Relaxed structures: LiSiNO

In LiSiNO, one Li atom in 8 was replaced by Mn or Ag. All runs used one cell of 32 atoms, in which the atoms and the lattice relaxed.

LiSiNO (Pca21), relaxed in PBEsol (VASP):
{"group": "Pca2_1", "cell": {"a": 5.197, "b": 6.367, "c": 4.75}, "sites": [["Li", "4a", 0.0963, 0.6145, 0.0001], ["N", "4a", 0.1083, 0.0864, 0.6459], ["O", "4a", 0.041, 0.6546, 0.5929], ["Si", "4a", 0.0803, 0.121, 0.0111]]}

Mn substituting for Li in LiSiNO (Pca21), 1 in 8, spin-polarized, relaxed in PBEsol (VASP):
32
Lattice="-5.2221 0.0457 -4.783 5.2053 0.0167 -4.7643 0.0093 -6.3383 -4.732" pbc="T T T"
Li -0.538 -3.834 -11.886
N 0.525 -5.749 -11.223
Mn 2.881 -4.067 -9.655
Li 0.472 -2.356 -9.564
Si 0.484 -5.495 -9.491
Li -2.098 -3.866 -9.41
O -0.161 -4.075 -9.077
N -3.185 -5.777 -8.771
N -0.584 -0.539 -8.838
N 2.058 -5.807 -8.731
Li -0.4 -3.858 -7.185
Li -3.14 -2.324 -7.24
Li 2.115 -2.416 -7.074
Si -0.44 -0.753 -7.098
Si 2.206 -5.586 -6.994
Si -3.029 -5.47 -7.001
O -2.291 -3.998 -6.966
O 0.224 -2.159 -6.684
O 2.83 -4.151 -6.617
N 0.581 -5.782 -6.384
N -2.057 -0.54 -6.433
N 3.174 -0.464 -6.442
Li 0.465 -2.436 -4.757
Si 3.027 -0.759 -4.72
Si -2.178 -0.716 -4.688
Si 0.435 -5.613 -4.645
O 2.355 -2.176 -4.376
O -0.24 -4.183 -4.282
O -2.815 -2.167 -4.305
N -0.556 -0.471 -4.073
Si -0.422 -0.722 -2.344
O 0.198 -2.166 -1.966

Ag substituting for Li in LiSiNO (Pca21), 1 in 8, relaxed in PBEsol (VASP):
32
Lattice="-5.2405 0.0126 -4.7886 5.2298 -0.0445 -4.7769 0.0297 -6.4951 -4.8042" pbc="T T T"
Li -0.478 -4.005 -11.919
N 0.613 -5.995 -11.262
Ag 3.133 -4.141 -9.571
Li 0.485 -2.539 -9.575
Si 0.44 -5.752 -9.531
Li -2.137 -4.019 -9.497
O -0.18 -4.306 -9.173
O 2.304 -2.185 -9.034
N -3.154 -5.987 -8.911
N 2.029 -6.039 -8.828
N -0.597 -0.527 -8.845
Li -0.49 -3.98 -7.263
Li -3.175 -2.504 -7.28
Si -3.022 -5.719 -7.195
Si 2.22 -5.754 -7.099
Li 2.101 -2.558 -7.123
Si -0.433 -0.797 -7.116
O -2.409 -4.23 -7.047
O 0.181 -2.247 -6.753
O 2.84 -4.319 -6.697
N 0.588 -5.943 -6.477
N -2.052 -0.575 -6.461
N 3.19 -0.529 -6.46
Li 0.535 -2.498 -4.82
Si 0.485 -5.724 -4.739
Si -2.199 -0.783 -4.724
Si 3.042 -0.786 -4.731
O 2.433 -2.239 -4.403
O 0.081 -4.239 -4.25
N -0.583 -0.568 -4.074
Si -0.431 -0.76 -2.33
O 0.187 -2.199 -1.938
